Relaxed structures: W3MoO12

Biaxial strain was applied to W3MoO12 in the (001) plane. Positive strain is tensile. Indices refer to the conventional cell of the ordered crystal (Pmm2). On the tetragonal axes of the simpler crystal in which Mo and W aren't told apart, (001) is of the type {001}. The atoms and the rest of the lattice relaxed, so that the only stress is the imposed one.

W3MoO12 (Pmm2), +0.75% biaxial strain in the (001) plane, relaxed in PBE (VASP):
{"group": "Pmm2", "cell": {"a": 5.387, "b": 10.78, "c": 3.988}, "sites": [["Mo", "1d", 0.5, 0.5, 0.9305], ["O", "1c", 0.5, 0, 0.496], ["O", "1d", 0.5, 0.5, 0.4993], ["O", "2g", 0, 0.2509, 0.5054], ["O", "4i", 0.25, 0.1253, 0.0006], ["O", "4i", 0.2508, 0.3756, 0.9996], ["W", "1c", 0.5, 0, 0.9403], ["W", "2g", 0, 0.2507, 0.0614]]}

W3MoO12 (Pmm2), +1.5% biaxial strain in the (001) plane, relaxed in PBE (VASP):
{"group": "Pmm2", "cell": {"a": 5.427, "b": 10.86, "c": 3.962}, "sites": [["Mo", "1d", 0.5, 0.5, 0.9356], ["O", "1c", 0.5, 0, 0.4974], ["O", "1d", 0.5, 0.5, 0.5009], ["O", "2g", 0, 0.2508, 0.504], ["O", "4i", 0.25, 0.1253, 0.0006], ["O", "4i", 0.2506, 0.3756, 0.9997], ["W", "1c", 0.5, 0, 0.9457], ["W", "2g", 0, 0.2506, 0.0556]]}

W3MoO12 (Pmm2), +2.25% biaxial strain in the (001) plane, relaxed in PBE (VASP):
{"group": "Pmm2", "cell": {"a": 5.467, "b": 10.941, "c": 3.94}, "sites": [["Mo", "1d", 0.5, 0.5, 0.9404], ["O", "1c", 0.5, 0, 0.4988], ["O", "1d", 0.5, 0.5, 0.5024], ["O", "2g", 0, 0.2506, 0.5027], ["O", "4i", 0.25, 0.1252, 0.0006], ["O", "4i", 0.2505, 0.3755, 0.9997], ["W", "1c", 0.5, 0, 0.9511], ["W", "2g", 0, 0.2505, 0.0502]]}

W3MoO12 (Pmm2), +2.25% biaxial strain in the (001) plane, other dimensions held, relaxed in PBE (VASP):
{"group": "Pmm2", "cell": {"a": 5.467, "b": 10.941, "c": 4.02}, "sites": [["Mo", "1d", 0.5, 0.5, 0.9363], ["O", "1c", 0.5, 0, 0.5039], ["O", "1d", 0.5, 0.5, 0.5086], ["O", "2g", 0, 0.2506, 0.4971], ["O", "4i", 0.25, 0.1252, 0.0004], ["O", "4i", 0.2504, 0.3754, 0.9996], ["W", "1c", 0.5, 0, 0.9443], ["W", "2g", 0, 0.2505, 0.0565]]}
